BaPbF6 (R-3)

The starting structure is a calculated one from the Materials Cloud three-dimensional crystals database, as copied in the data set Massive Atomic Diversity.

The geometry is from r2SCAN (VASP, 520 eV cutoff) under symmetry constraints. Single-point runs followed with the hybrid HSE06 (VASP). Values from PBEsol (GPAW) follow a separate relaxation.

Computing times, on virtual CPUs of a shared Intel Xeon server
Method | k-points | One run
r2SCAN (VASP) | 6×6×6 | not given
PBEsol (GPAW) | 6×6×6 | 1.8 min on 2 CPUs
MN15-L (VASP) | 6×6×6 | not given
r2SCAN+D3(BJ) (VASP) | 6×6×6 | not given
DSH (VASP) | 3×3×3 | not given
HSE06 (VASP) | 4×4×4 | not given
HSE06+BSE (VASP) | 5×5×5 | not given
One run is the wall time to compute the 8-atom cell from scratch, at fixed geometry with those k-points, plus any analysis of its bands, orbitals and charges, which differs between methods. One run of DSH (VASP) leaves out the run for its permittivity. Semilocal runs correct the energies, forces and stresses of HSE06 (VASP) for a coarse k-mesh, and a single run's time leaves them out. The time of a method with +BSE in its name includes its semilocal bands and screening, but not the run whose gap it borrows.

Spin-orbit coupling is left out of the properties listed below, though the crystal holds Pb. The HSE06 k-mesh is coarse, which can put its gap about 0.05 eV off.

The crystal is trigonal (R-3). Its primitive cell in POSCAR format:
BaPbF6
1.0
3.7133 2.1439 2.5049
-3.7133 2.1439 2.5049
0 -4.2878 2.5049
F Ba Pb
6 1 1
Direct
0.7349 0.8592 0.4395
0.2651 0.1408 0.5605
0.4395 0.7349 0.8592
0.5605 0.2651 0.1408
0.8592 0.4395 0.7349
0.1408 0.5605 0.2651
0 0 0
0.5 0.5 0.5

Pb has 6 F at 2.09 Å.

Band gap (eV): r2SCAN gives 3.88, HSE06 gives 5.24, PBEsol gives 3.39
Formation energy (eV/atom): r2SCAN gives −2.973, PBEsol gives −2.718
Volume per atom (Å³): r2SCAN gives 14.96, PBEsol gives 15.01
Bulk modulus (GPa): r2SCAN gives 44, PBEsol gives 36
Harmonic-mean electron mass (m_e): r2SCAN gives 0.801, HSE06 gives 0.771, PBEsol gives 0.721
Shear modulus (GPa): r2SCAN gives 25, PBEsol gives 22

In r2SCAN the gap is nearly direct; the valence edge is mainly F p; the conduction edge is mainly F p and Pb s. The hybrid DSH in the program VASP disagrees on the band gap, giving 7.87 eV. Excitons were added by the Bethe-Salpeter equation (HSE06+BSE, in VASP), on r2SCAN bands moved rigidly to the gap of HSE06. In tests, such excitons' binding energies lay 10 to 90% above those of published calculations. The ions are held still. In a polar crystal their screening weakens the real binding, at times severalfold if it is well under 1 eV. The equation's k-mesh and limited bands can put its refractive index 5% off, or 10% near the absorption edge. HSE06's gap is often 1 to 3 eV too narrow in a wide-gap crystal, and about 1 eV in a thin film, which puts the excitons too low by as much, and an index up to 15% too high. In HSE06+BSE, the lowest direct exciton's binding energy is 2.33 eV, the lowest bright exciton's energy is 3.34 eV and the mean refractive index at 589 nm is 1.72. The binding energy counts from the smallest direct gap, and that exciton is dark or weak.

At 0 K, PBEsol finds no imaginary vibration at the zone centre.